Relaxed structures: ZrSn2O

In ZrSn2O, every Sn atom was replaced by Si, Ge, Sb or Pb. Each began in the structure of ZrSn2O, and the atoms and the lattice relaxed within its symmetry.

ZrPb2O (Cmmm), held on the lattice of ZrSn2O, relaxed in PBEsol (VASP):
{"group": "Cmmm", "cell": {"a": 5.752, "b": 7.081, "c": 7.696}, "sites": [["O", "4e", 0.25, 0.25, 0], ["Pb", "8n", 0, 0.3108, 0.2808], ["Zr", "2a", 0, 0, 0], ["Zr", "2d", 0, 0, 0.5]]}
